Relaxed structures: MoP2

In MoP2, one P atom in 24 (4-fold site) was replaced by Si, Se or Sn. All runs used one cell of 36 atoms, in which the atoms and the lattice relaxed.

MoP2 (Cmc21), relaxed in PBE (VASP):
{"group": "Cmc2_1", "cell": {"a": 3.159, "b": 11.226, "c": 5.008}, "sites": [["Mo", "4a", 0, 0.0934, 0.9983], ["P", "4a", 0, 0.2982, 0.1963], ["P", "4a", 0, 0.4306, 0.8803]]}

Si substituting for P (4-fold site) in MoP2 (Cmc21), 1 in 24, relaxed in PBE (VASP):
36
Lattice="-4.7415 5.6105 4.9972 4.7415 -5.6322 5.0215 4.7415 5.6105 4.9972" pbc="T T T"
P 1.58 -0.776 1.912
Mo -0.018 1.018 2.529
P 0.001 3.339 3.474
P 3.16 3.339 3.474
P 1.58 0.762 4.4
Mo 3.166 -1.063 5.009
Mo -1.579 4.562 4.992
Mo 1.58 4.558 4.989
P 3.205 -3.372 5.993
P 1.58 2.245 5.986
P -1.577 2.259 5.994
P 4.738 2.259 5.994
P 1.58 -0.808 6.905
P 4.754 -0.813 6.903
P 0.012 4.814 6.909
P 3.149 4.814 6.909
Mo 0.001 1.021 7.498
Mo 3.16 1.021 7.498
Mo 6.322 1.027 7.507
Mo -1.563 6.628 7.527
Mo 1.58 6.661 7.477
P 0.018 3.331 8.501
P 3.143 3.331 8.501
P 6.322 3.337 8.489
P 1.58 8.96 8.471
P 1.58 0.771 9.414
P 4.737 0.759 9.409
P 7.907 0.759 9.409
P -0.009 6.402 9.393
P 3.17 6.402 9.393
Mo 4.736 4.548 10.006
Mo 1.58 4.613 9.991
Mo -0.002 10.172 9.99
P 4.698 2.239 10.991
Si 1.58 2.321 11.026
P 3.149 4.798 11.9

Se substituting for P (4-fold site) in MoP2 (Cmc21), 1 in 24, relaxed in PBE (VASP):
36
Lattice="-4.7536 5.6256 5.0152 4.7536 -5.6325 5.023 4.7536 5.6256 5.0152" pbc="T T T"
P 1.585 -0.785 1.923
Mo -0.022 1.045 2.519
P -0.008 3.361 3.498
P 3.177 3.361 3.498
P 1.585 0.772 4.429
Mo 3.173 -1.058 5.011
Mo -1.581 4.565 5.012
Mo 1.585 4.572 5.008
Mo 4.75 4.565 5.012
P 3.14 -3.363 6.014
P -1.59 2.273 6.009
P 1.585 2.27 6.001
P 4.759 2.273 6.009
P 1.585 -0.79 6.92
P 4.748 -0.768 6.934
P 0.008 4.85 6.925
P 3.161 4.85 6.925
Mo -0.004 1.054 7.512
Mo 3.173 1.054 7.512
Mo 6.338 1.053 7.523
Mo -1.563 6.67 7.534
Mo 1.585 6.678 7.519
P -0.009 3.364 8.501
P 3.178 3.364 8.501
P 6.338 3.351 8.52
P 1.585 8.98 8.513
P 1.585 0.677 9.352
P 4.757 0.773 9.443
P 7.919 0.773 9.443
P 0.005 6.408 9.444
P 3.164 6.408 9.444
Mo 1.585 4.596 10.007
Mo 4.749 4.568 10.027
Se 1.585 2.257 10.999
P 4.783 2.263 11.03
P 3.175 4.857 11.95

Sn substituting for P (4-fold site) in MoP2 (Cmc21), 1 in 24, relaxed in PBE (VASP):
36
Lattice="-4.758 5.6309 5.0132 4.758 -5.6863 5.0751 4.758 5.6309 5.0132" pbc="T T T"
P 1.586 -0.788 1.95
Mo -0.056 0.976 2.604
P -0.017 3.355 3.488
P 3.189 3.355 3.488
P 1.586 0.727 4.435
Mo -1.581 4.562 5.015
Mo 1.586 4.565 5.005
Mo 4.753 4.562 5.015
Mo 3.185 -1.094 5.052
P 1.586 2.23 6.011
P -1.585 2.267 6.046
P 4.757 2.267 6.046
P 3.21 -3.434 6.051
P 1.586 -0.849 6.937
P 0.03 4.825 6.941
P 3.142 4.825 6.941
P 4.764 -0.823 6.951
Mo 0 1.001 7.528
Mo 3.172 1.001 7.528
Mo 1.586 6.69 7.501
Mo 6.344 1.01 7.566
Mo -1.53 6.607 7.617
P 0.02 3.348 8.534
P 3.152 3.348 8.534
P 6.344 3.331 8.545
P 1.586 8.996 8.493
P 1.586 0.631 9.372
P 4.751 0.723 9.469
P 7.937 0.723 9.469
P -0.015 6.438 9.452
P 3.187 6.438 9.452
Mo 1.586 4.717 10.009
Mo 4.745 4.537 10.065
P 4.72 2.197 11.064
Sn 1.586 2.347 11.095
P 3.166 4.808 11.964
